Li3Cr2SbO6 (C2/m)

The starting structure is that of Li3SbNi2O6 (C2/m), with Ni replaced by Cr.

Method
VASP relaxed the atoms and the lattice in PBE+U, with PBE PAW potentials (Li_sv, O, Cr_pv, Sb), a 520 eV cutoff, Gaussian smearing of 0.05 eV, U = 3.7 eV on Cr d and 5×5×5 k-points along the computed cell's own vectors. r2SCAN was run once at that geometry, with no U, from the same starting spins. Its potential for Cr has the 3p shell in the core. The spins are collinear and spin–orbit coupling is left out, so no moment has an orbital part. An atom's moment is the part within a sphere round it, so the atoms' moments needn't add up to the cell's. In a test, such moments on V to Ni lay typically 0.2 to 0.4 μB from measured ordered moments. In a test, a search of spin orders like the one below ended with antiparallel spins for three in four known antiferromagnets, and with parallel ones for seven in eight ferromagnets.

Computing times, on virtual CPUs of a shared Intel Xeon server
Method | k-points | Work | Runs | Total CPU time
PBE+U (VASP) | 5×5×5 | 1 cell of 12 atoms, relaxed | 7 | 43 min
r2SCAN (VASP) | 5×5×5 | 1 cell of 12 atoms, fixed geometry | 1 | 12 min
A total includes any relaxation, mostly from another method's geometry, and further runs for band edges, spin states, other properties or references, whose cells and meshes can differ.

The PBE+U formation energy is against the pure elements, each relaxed by the same method but with no U on Cr. It includes the fitted corrections of Wang et al. (2021) that the Materials Project uses: −0.687 eV for each O and −1.999 eV for each Cr. In a test on known compounds, such values lay typically 0.05 eV per atom from measured enthalpies, and over 0.18 in one case of ten. It doesn't show whether the crystal is stable against other compounds.

Structure
The crystal is monoclinic (C2/m). Its 12-atom cell in POSCAR format:
Li3Cr2SbO6
1.0
2.8519 -4.4976 -0.136
2.8519 4.4976 -0.136
-2.2135 0 5.048
Li O Cr Sb
3 6 2 1
Direct
0.83 0.17 0.5
0.17 0.83 0.5
0.5 0.5 0.5
0.2278 0.2278 0.7948
0.7722 0.7722 0.2052
0.6155 0.9343 0.7488
0.9343 0.6155 0.7488
0.3845 0.0657 0.2512
0.0657 0.3845 0.2512
0.6671 0.3329 0
0.3329 0.6671 0
0 0 0

Spin moments in μB, in the same order of atoms:
PBE+U: 0.00 0.00 0.00 0.00 0.00 −0.04 0.04 0.04 −0.04 3.71 −3.71 0.00
r2SCAN: 0.00 0.00 0.00 0.00 0.00 −0.04 0.04 0.04 −0.04 3.66 −3.66 0.00

Results
Net spin moment of the 12-atom cell: PBE+U gives 0.00 μB, r2SCAN gives 0.00 μB
Formation energy: PBE+U gives −2.096 eV/atom
Volume: PBE+U gives 10.57 Å³ per atom

In PBE+U the state given has antiparallel spins that cancel, and a gap at the computed k-points. Its spins started with sizes of 4 μB on Cr. The crystal was first relaxed from a start with parallel spins, and two other patterns of signs were then tried at that geometry. The lower lay 63 meV per atom of Cr below the first state, so it was relaxed in its turn and is the one given. The first had parallel spins, with a net moment of 8.00 μB for this cell. An order that wasn't tried may lie lower. The relaxation kept the symmetry of the atoms and their starting spins. Any distortions of under 0.02 Å were then averaged out.